Crystal record: ScCoB4 (Pbam)

The starting structure is Materials Project mp-1191630.

Method
VASP relaxed the atoms and the lattice in PBE, with PBE PAW potentials (B, Sc_sv, Co), a 520 eV cutoff, Gaussian smearing of 0.1 eV and 5×3×8 k-points along the computed cell's own vectors. The spins are collinear and spin–orbit coupling is left out, so no moment has an orbital part. An atom's moment is the part within a sphere round it, so the atoms' moments needn't add up to the cell's.

Computing times, on virtual CPUs of a shared Intel Xeon server
Method | k-points | Work | Runs | Total CPU time
PBE (VASP) | 5×3×8 | 1 cell of 24 atoms, relaxed | 4 | 2.1 h
A total includes any relaxation, mostly from another method's geometry, and further runs for band edges, spin states, other properties or references, whose cells and meshes can differ.

The PBE formation energy is against the pure elements, each relaxed by the same method, and has no fitted corrections. In a test on known compounds, such values lay typically 0.05 eV per atom from measured enthalpies, and over 0.18 in one case of ten. It doesn't show whether the crystal is stable against other compounds.

Results
Property | Method and value
Net spin moment of the 24-atom cell | PBE gives 0.00 μB
Formation energy | PBE gives −0.642 eV/atom
Volume | PBE gives 8.65 Å³ per atom

In PBE the state given has no atom with a moment of 0.1 μB or more, and no gap or one of under 0.1 eV. Its spins started with sizes of 2.5 μB on Co. The crystal was first relaxed from a start with parallel spins, and two other patterns of signs were then tried at that geometry. Both ended with much the same moments as the first. An order that wasn't tried may lie lower. The relaxation kept the symmetry of the atoms and their starting spins. Any distortions of under 0.02 Å were then averaged out.

Structure
The crystal is orthorhombic, Pbam (No. 55), with a = 5.775 Å, b = 11.171 Å, c = 3.218 Å. These and the sites are of the conventional cell, and the computed one has 24 atoms.

Element | Site | Position | Spin moment in PBE (μB)
B | 4h | 0.2887, 0.3139, 1/2 | 0.00
B | 4h | 0.3652, 0.4684, 1/2 | 0.00
B | 4h | 0.3864, 0.0479, 1/2 | 0.00
B | 4h | 0.4783, 0.1939, 1/2 | 0.00
Sc | 4g | 0.1299, 0.1496, 0 | 0.00
Co | 4g | 0.1360, 0.4101, 0 | 0.00